Orthorhombic YGa3InN5 from first principles

YGa3InN5 was derived from YSc3InN5 (Imm2; itself made from ScN by substitution) by replacing Sc by Ga.

We optimised the atoms and lattice with plane-wave r2SCAN in VASP, keeping the symmetry. For comparison we relaxed it with PBEsol (VASP) and the machine-learned potential MACE-MPA-0.

Computing times, on virtual CPUs of a shared server
Method | k-points | One run
r2SCAN (VASP) | 8×8×8 | 4.2 min on 4 CPUs
PBEsol (VASP) | 8×8×8 | 2.7 min on 2 CPUs
SCAN (VASP) | 8×8×8 | 3.1 min on 8 CPUs
MACE-MPA-0 | n/a | under 1 s on 1 CPU
One run is the wall time to compute the 10-atom cell from scratch, at fixed geometry with those k-points, plus any analysis of its bands, orbitals and charges, which differs between methods.

A machine-learned potential finds that this structure, once disturbed, distorts and gains at least 237 meV per atom.

data_YGa3InN5
_symmetry_space_group_name_H-M 'Imm2'
_symmetry_Int_Tables_number 44
_cell_length_a 3.113
_cell_length_b 4.598
_cell_length_c 15.632
_cell_angle_alpha 90
_cell_angle_beta 90
_cell_angle_gamma 90
loop_
_atom_site_label
_atom_site_fract_x
_atom_site_fract_y
_atom_site_fract_z
N1 0 0.5 0.0086
N2 0.5 0 0.1013
N3 0 0.5 0.1878
N4 0.5 0 0.2895
N5 0 0.5 0.4139
Ga1 0 0 0.0057
Ga2 0 0 0.5999
Ga3 0 0 0.1925
Y1 0 0 0.796
In1 0 0 0.4048

At 0 K, MACE-MPA-0 finds it unstable, with imaginary vibration at the zone centre (down to 276i cm⁻¹).

Band gap (eV): r2SCAN gives 1.21, PBEsol gives 0.74
Formation energy (eV/atom): r2SCAN gives −0.420, PBEsol gives −0.375, MACE-MPA-0 gives −0.254
Volume per atom (Å³): r2SCAN gives 11.19, PBEsol gives 11.10, MACE-MPA-0 gives 11.45
Harmonic-mean electron mass (m_e): r2SCAN gives 0.366, PBEsol gives 0.359
Harmonic-mean hole mass (m_e): r2SCAN gives 0.54

In r2SCAN the gap is indirect; the valence edge is mainly N p; the conduction edge is mainly Ga s and In s.